Relaxed structures: GaP

The amount of Ge in GaP was varied, by putting it in place of one P atom in cells of 32, 16 and 8 atoms. In each cell the atoms and the lattice relaxed.

Ge substituting for P in GaP (F-43m), 6.25% Ge, relaxed in PBEsol (Quantum ESPRESSO):
{"group": "I-43m", "cell": {"a": 10.906}, "sites": [["Ga", "8c", 0.1269, 0.1269, 0.8731], ["Ga", "24g", 0.1242, 0.1242, 0.3745], ["Ge", "2a", 0, 0, 0], ["P", "6b", 0, 0, 0.5], ["P", "24g", 0.0005, 0.2512, 0.7488]]}

Ge substituting for P in GaP (F-43m), 12.5% Ge, relaxed in PBEsol (Quantum ESPRESSO):
{"group": "F-43m", "cell": {"a": 10.938}, "sites": [["Ga", "16e", 0.1236, 0.1236, 0.6236], ["Ga", "16e", 0.125, 0.125, 0.125], ["Ge", "4d", 0.25, 0.25, 0.75], ["P", "4c", 0.25, 0.25, 0.25], ["P", "24f", 0, 0, 0.2505]]}

Ge substituting for P in GaP (F-43m), 25% Ge, relaxed in PBEsol (Quantum ESPRESSO):
{"group": "P-43m", "cell": {"a": 5.504}, "sites": [["Ga", "4e", 0.2536, 0.2536, 0.2536], ["Ge", "1a", 0, 0, 0], ["P", "3c", 0, 0.5, 0.5]]}
